Computed properties of MgIrP2 (R3m)

MgIrP2 was modelled from MgRuP2 (R3m; itself made from InP by substitution) by replacing Ru by Ir.

How was it computed?
We optimised the atoms and lattice with plane-wave PBE in Quantum ESPRESSO, keeping the symmetry. For comparison we relaxed it with the machine-learned potential SevenNet-l3i5.

Computing times, on virtual CPUs of a shared server
Method | k-points | One run
PBE (Quantum ESPRESSO) | 11×11×11 | 2.4 min on 2 CPUs
SCAN (VASP) | 11×11×11 | not given
SevenNet-l3i5 | n/a | under 1 s on 1 CPU
One run is the wall time to compute the 4-atom cell from scratch, at fixed geometry with those k-points, plus any analysis of its bands, orbitals and charges, which differs between methods.

A machine-learned potential finds that this structure, once disturbed, distorts and gains at least 143 meV per atom. The density of states is a broadened average over interpolated bands, and can be 20% or more from the value at the Fermi level itself. The formation energy's elemental references include orthorhombic P. The Fermi velocity is from interpolated bands, which at times puts it 10 to 20% too low.

Where are the atoms?
The crystal is trigonal, R3m (No. 160, hexagonal axes), with a = 3.866 Å, c = 19.446 Å. Its sites are Mg 3a (0, 0, 0.5035); P 3a (0, 0, 0.1121), 3a (0, 0, 0.6380); Ir 3a (0, 0, 0.9963).

What does the calculation predict?
Formation energy (eV/atom): PBE gives −0.195, SevenNet-l3i5 gives −0.202
Volume per atom (Å³): PBE gives 20.97, SevenNet-l3i5 gives 20.66
Density of states at E_F (states/eV per atom): PBE gives 0.49
Mean Fermi velocity (10⁵ m/s): PBE gives 5.0

It has no band gap in PBE, and the states at the Fermi level are mainly P p and Ir d.

What is known of its stability?
At 0 K, SevenNet-l3i5 finds it unstable against strain.